Crystal record: AuGaSe2 (R3m)

AuGaSe2 was built from AuFeSe2 (R3m; itself made from ZnSe by substitution) by replacing Fe by Ga.

Method
The geometry is from PBE (VASP, 450 eV cutoff) under symmetry constraints. Values from the machine-learned potential MACE-MPA-0 follow a separate relaxation.

Computing times, on virtual CPUs of a shared server
Method | k-points | One run
PBE (VASP) | 11×11×11 | 48 s on 6 CPUs
SCAN (VASP) | 11×11×11 | 8.4 min on 4 CPUs
MACE-MPA-0 | n/a | under 1 s on 1 CPU
One run is the wall time to compute the 4-atom cell from scratch, at fixed geometry with those k-points, plus any analysis of its bands, orbitals and charges, which differs between methods.

A machine-learned potential finds that this structure, once disturbed, distorts and gains at least 29 meV per atom. The density of states is a broadened average over interpolated bands, and can be 20% or more from the value at the Fermi level itself.

Properties
Property | Method and value
Formation energy (eV/atom) | PBE gives −0.261, MACE-MPA-0 gives −0.273
Volume per atom (Å³) | PBE gives 26.56, MACE-MPA-0 gives 27.43
Bulk modulus (GPa) | MACE-MPA-0 gives 33
Density of states at E_F (states/eV per atom) | PBE gives 0.25
Shear modulus (GPa) | MACE-MPA-0 gives 8
Debye temperature from elasticity (K) | MACE-MPA-0 gives 125
Highest phonon at Γ (cm⁻¹) | MACE-MPA-0 gives 218

It has no band gap in PBE, and the states at the Fermi level are mainly Se p and Au d. RevPBE in the program GPAW has no result, as it relaxes the crystal to another structure.

Stability
At 0 K, local-orbital PBE in the program SIESTA finds no imaginary vibration at the zone centre, though MACE-MPA-0 finds a vibration that is very soft or unstable.

Structure
data_AuGaSe2
_symmetry_space_group_name_H-M 'R3m'
_symmetry_Int_Tables_number 160
_cell_length_a 4.271
_cell_length_b 4.271
_cell_length_c 20.174
_cell_angle_alpha 90
_cell_angle_beta 90
_cell_angle_gamma 120
loop_
_atom_site_label
_atom_site_fract_x
_atom_site_fract_y
_atom_site_fract_z
Ga1 0 0 0.5078
Se1 0 0 0.6287
Se2 0 0 0.1305
Au1 0 0 0.983